Relaxed structures: NbSi2

Films of NbSi2 with (0001) faces were cut to different thicknesses. Each has the bulk's composition, and bare surfaces. The in-plane lattice was held at the bulk's, and all atoms relaxed.

The (0001) surface of NbSi2 (P6222), 4.4 Å film, relaxed in PBE (VASP):
6
Lattice="4.8098 0 0 -2.4049 4.1654 0 0 0 15.2029" pbc="T T F"
Si 3.701 0.58 6.448
Si -1.109 3.585 6.448
Nb 1.407 2.082 6.673
Nb 3.403 2.082 8.53
Si 1.109 0.58 8.755
Si 1.109 3.585 8.755

The (0001) surface of NbSi2 (P6222), 6.6 Å film, relaxed in PBE (VASP):
9
Lattice="4.8098 0 0 -2.4049 4.1654 0 0 0 17.4058" pbc="T T F"
Si 3.572 0.667 6.462
Si -1.162 3.496 6.462
Nb 1.206 2.081 6.569
Si 1.132 0.653 8.703
Nb 3.603 2.08 8.703
Si 1.269 3.51 8.703
Nb 2.405 0.004 10.837
Si 0.041 1.411 10.944
Si 2.363 2.76 10.944

The (0001) surface of NbSi2 (P6222), 8.8 Å film, relaxed in PBE (VASP):
12
Lattice="4.8098 0 0 -2.4049 4.1654 0 0 0 19.6086" pbc="T T F"
Si 3.575 0.708 6.481
Nb 1.202 2.083 6.531
Si -1.17 3.458 6.481
Si 1.131 0.685 8.67
Si 1.275 3.481 8.67
Nb -1.202 2.083 8.755
Si 0.028 1.321 10.939
Si 2.377 2.843 10.939
Nb 0 4.164 10.854
Si 3.58 0.715 13.128
Nb 1.202 2.083 13.078
Si -1.175 3.45 13.128

The (0001) surface of NbSi2 (P6222), 11.0 Å film, relaxed in PBE (VASP):
15
Lattice="4.8098 0 0 -2.4049 4.1654 0 0 0 21.8115" pbc="T T F"
Si 3.573 0.711 6.459
Nb 1.203 2.083 6.537
Si -1.168 3.454 6.459
Si 1.138 0.673 8.674
Nb -1.203 2.083 8.729
Si 1.267 3.492 8.674
Nb 2.405 0 10.906
Si 0 1.329 10.906
Si 2.405 2.836 10.906
Si 3.672 0.673 13.138
Nb 1.203 2.083 13.083
Si -1.267 3.492 13.138
Nb -1.203 2.083 15.274
Si 1.237 0.711 15.353
Si 1.168 3.454 15.353
